Computed properties of W2CoNi2Si4 (Imm2)

The starting structure is that of NiSi2 (Fm-3m), with 1/3 of the Si replaced by W and 1/3 of the Ni replaced by Co in one ordered arrangement.

r2SCAN: meta-GGA DFT (our DFT code), gave the structure
HSE06: hybrid DFT (our DFT code), relaxed for itself
PBEsol: plane-wave DFT (our DFT code), relaxed for itself
PET-OMat-S: machine-learned potential, relaxed for itself

Computing times, on virtual CPUs of a shared AMD EPYC server
Method | k-points | One run
r2SCAN (our DFT code) | 9×9×9 | 2.7 min on 1 CPU
PBEsol (our DFT code) | 9×9×9 | 2 min on 1 CPU
LAK (VASP) | 9×9×9 | not given
HSE06 (our DFT code) | 9×9×9 | 91 s on 12 CPUs
PET-OMat-S | n/a | under 1 s on 1 CPU
One run is the wall time to compute the 9-atom cell from scratch, at fixed geometry with those k-points, plus any analysis of its bands, orbitals and charges, which differs between methods.

The properties listed below are for a state with no moment on Co or Ni. HSE06 tends to make a metal's bands too wide and its moments too large, so a GGA is often nearer to measurement. The density of states is a broadened average over interpolated bands, and can be 20% or more from the value at the Fermi level itself.

data_W2CoNi2Si4
_symmetry_space_group_name_H-M 'Imm2'
_symmetry_Int_Tables_number 44
_cell_length_a 3.705
_cell_length_b 5.58
_cell_length_c 12.135
_cell_angle_alpha 90
_cell_angle_beta 90
_cell_angle_gamma 90
loop_
_atom_site_label
_atom_site_fract_x
_atom_site_fract_y
_atom_site_fract_z
Si1 0 0.2395 0.4999
Si2 0 0.2468 0.1669
Co1 0 0 0.6537
Ni1 0 0 0.0159
Ni2 0 0 0.3314
W1 0 0.2201 0.8327

Property | r2SCAN | HSE06 | PBEsol | PET-OMat-S
Formation energy (eV/atom) | −0.022 | 0.047 | −0.123 | −0.056
Volume per atom (Å³) | 13.94 | 13.83 | 13.83 | 14.24
Bulk modulus (GPa) | 200 | n/a | 200 | 180
Density of states within 0.4 eV of E_F (states/eV per atom) | 0.46 | 0.31 | 0.52 | n/a
Shear modulus (GPa) | 77 | n/a | 74 | 54
Debye temperature from elasticity (K) | 414 | n/a | 404 | 350

It has no band gap in r2SCAN, and the states at the Fermi level are mainly W d and Ni d. It has none in HSE06 either. VdW-DF2 in the program VASP disagrees on the volume per atom, giving 15.27 Å³.

At 0 K, PBEsol finds no imaginary vibration at the zone centre.